Relaxed structures: OF2

The crystal structure of OF2 was changed from Pnma to fluorite or rutile. The composition was held, and the atoms and the lattice relaxed within each structure's symmetry.

OF2 (Pnma), relaxed in r2SCAN+D3(BJ) (VASP) (doubtful):
{"group": "Pnma", "cell": {"a": 9.578, "b": 3.086, "c": 5.309}, "sites": [["F", "4c", 0.0462, 0.25, 0.3094], ["F", "4c", 0.2376, 0.75, 0.6545], ["O", "4c", 0.1207, 0.25, 0.0785]]}

OF2 (Pnma), relaxed in rev-vdW-DF2 (VASP):
{"group": "Pnma", "cell": {"a": 9.753, "b": 3.141, "c": 5.441}, "sites": [["F", "4c", 0.0467, 0.25, 0.3093], ["F", "4c", 0.237, 0.75, 0.6593], ["O", "4c", 0.1225, 0.25, 0.0832]]}

OF2 (Pnma), relaxed in vdW-DF3-opt2 (Quantum ESPRESSO):
{"group": "Pnma", "cell": {"a": 9.696, "b": 3.141, "c": 5.432}, "sites": [["F", "4c", 0.0463, 0.25, 0.3099], ["F", "4c", 0.2376, 0.75, 0.66], ["O", "4c", 0.1218, 0.25, 0.0845]]}

OF2 (Pnma), relaxed in vdW-DF-cx (SIESTA):
{"group": "Pnma", "cell": {"a": 10.057, "b": 3.253, "c": 5.617}, "sites": [["F", "4c", 0.0493, 0.25, 0.3024], ["F", "4c", 0.2392, 0.75, 0.6611], ["O", "4c", 0.1248, 0.25, 0.0846]]}

OF2 (Fm-3m), unstable to distortion according to a learned potential, relaxed in r2SCAN+D3(BJ) (VASP) (doubtful):
{"group": "Fm-3m", "cell": {"a": 4.87}, "sites": [["F", "8c", 0.25, 0.25, 0.25], ["O", "4a", 0, 0, 0]]}

OF2 (Fm-3m), unstable to distortion according to a learned potential, relaxed in rev-vdW-DF2 (VASP):
{"group": "Fm-3m", "cell": {"a": 4.92}, "sites": [["F", "8c", 0.25, 0.25, 0.25], ["O", "4a", 0, 0, 0]]}

OF2 (Fm-3m), unstable to distortion according to a learned potential, relaxed in vdW-DF3-opt2 (Quantum ESPRESSO):
{"group": "Fm-3m", "cell": {"a": 4.911}, "sites": [["F", "8c", 0.25, 0.25, 0.25], ["O", "4a", 0, 0, 0]]}

OF2 (Fm-3m), unstable to distortion according to a learned potential, relaxed in vdW-DF-cx (SIESTA):
{"group": "Fm-3m", "cell": {"a": 4.926}, "sites": [["F", "8c", 0.25, 0.25, 0.25], ["O", "4a", 0, 0, 0]]}

OF2 (P42/mnm), unstable to distortion according to a learned potential, relaxed in r2SCAN+D3(BJ) (VASP) (doubtful):
{"group": "P4_2/mnm", "cell": {"a": 5.602, "c": 2.477}, "sites": [["F", "4f", 0.1543, 0.8457, 0.5], ["O", "2a", 0, 0, 0]]}

OF2 (P42/mnm), unstable to distortion according to a learned potential, relaxed in rev-vdW-DF2 (VASP):
{"group": "P4_2/mnm", "cell": {"a": 5.587, "c": 2.508}, "sites": [["F", "4f", 0.1562, 0.8438, 0.5], ["O", "2a", 0, 0, 0]]}

OF2 (P42/mnm), unstable to distortion according to a learned potential, relaxed in vdW-DF3-opt2 (Quantum ESPRESSO):
{"group": "P4_2/mnm", "cell": {"a": 5.58, "c": 2.503}, "sites": [["F", "4f", 0.1562, 0.8438, 0.5], ["O", "2a", 0, 0, 0]]}

OF2 (P42/mnm), unstable to distortion according to a learned potential, relaxed in vdW-DF-cx (SIESTA):
{"group": "P4_2/mnm", "cell": {"a": 5.693, "c": 2.514}, "sites": [["F", "4f", 0.1531, 0.8469, 0.5], ["O", "2a", 0, 0, 0]]}
